Relaxed structures: MgSiO3

Films of MgSiO3 with (001) faces were cut to different thicknesses. Each has the bulk's composition, and bare surfaces. The in-plane lattice was held at the bulk's, and all atoms relaxed.

The (001) surface of MgSiO3 (C2/c), 4.9 Å film, relaxed in r2SCAN (VASP):
20
Lattice="6.6514 -0.0035 0 -0.9592 6.5818 0 0 0 16.734" pbc="T T F"
O 1.886 4.788 6.546
O 5.769 5.378 6.676
Mg -0.026 0.968 6.957
Si 0.433 4.478 7.127
Mg 3.759 4.979 7.215
O 4.727 0.547 7.269
O 1.934 0.758 7.383
O 0.091 2.906 7.412
Si 3.433 1.313 7.8
O 3.598 2.905 7.913
O 0.559 5.001 8.821
Si 1.684 0.011 8.934
O 4.067 5 9.322
O 3.183 0.566 9.351
O 0.39 0.778 9.465
Mg 0.399 2.927 9.519
Si 3.725 3.428 9.607
Mg 5.143 0.357 9.777
O 5.04 2.525 10.058
O 2.272 3.118 10.188

The (001) surface of MgSiO3 (C2/c), 7.4 Å film, relaxed in r2SCAN (VASP):
30
Lattice="6.6514 -0.0035 0 -0.9592 6.5818 0 0 0 19.1922" pbc="T T F"
O 1.799 4.804 6.531
O 5.689 5.383 6.733
O 2.05 1.129 6.777
Mg 3.669 5.133 6.833
Mg 0.129 0.993 7.082
Si 0.37 4.502 7.189
O 4.675 0.554 7.502
O -0.002 2.951 7.502
Si 3.257 1.35 7.72
O 3.604 2.993 8.048
O 0.58 4.925 8.864
O 0.322 0.78 9.093
O 2.93 0.586 9.314
Mg 5.04 0.46 9.596
Mg 0.433 2.826 9.596
Si 3.928 3.429 9.613
Si 0.528 6.371 9.579
O 4.508 4.972 9.878
O 5.076 2.419 10.099
O 2.489 3.273 10.328
O 0.143 5.988 11.144
Si 5.218 5.405 11.473
O 5.185 0.113 11.69
O 0.619 2.413 11.69
Si 2.1 3.005 12.003
Mg 5.314 2.258 12.11
O 5.172 4.179 12.415
Mg 2.251 6.36 12.359
O 3.167 1.813 12.459
O 2.194 4.462 12.661

The (001) surface of MgSiO3 (C2/c), 9.8 Å film, relaxed in r2SCAN (VASP):
40
Lattice="6.6514 -0.0035 0 -0.9592 6.5818 0 0 0 21.6505" pbc="T T F"
O 1.898 0.935 6.72
O 1.749 4.782 6.666
O 5.613 5.366 6.693
Mg -0.012 0.897 6.979
Si 0.266 4.494 7.147
Mg 3.623 5.028 7.121
O 4.612 0.517 7.419
O -0.125 2.919 7.362
Si 3.13 1.152 7.631
O 3.335 2.745 8.027
O 0.337 4.857 8.924
O 0.244 0.769 9.147
O 2.864 0.464 9.24
O 3.867 4.916 9.218
Mg 0.175 2.825 9.292
Mg 4.972 0.267 9.534
Si 3.657 3.368 9.497
Si 0.464 6.332 9.589
O 4.941 2.548 10.115
O 2.242 3.087 10.411
O 0.382 6.147 11.239
O 5.293 0.1 11.536
Mg 5.262 2.382 12.116
Si 2.159 2.902 12.061
Si 5.618 5.862 12.153
O 0.719 2.188 12.411
O 5.407 4.314 12.432
Mg 2.449 6.408 12.359
O 3.339 1.883 12.504
O 2.287 4.377 12.727
O -0.712 6.489 13.624
Si 0.453 1.5 14.019
O 5.622 2.131 14.232
O 2.748 6.315 14.288
Mg 5.651 4.202 14.529
Si 2.357 4.74 14.504
Mg 3.595 1.755 14.671
O 1.685 1.717 14.931
O 3.662 3.865 14.957
O 0.874 4.452 14.984
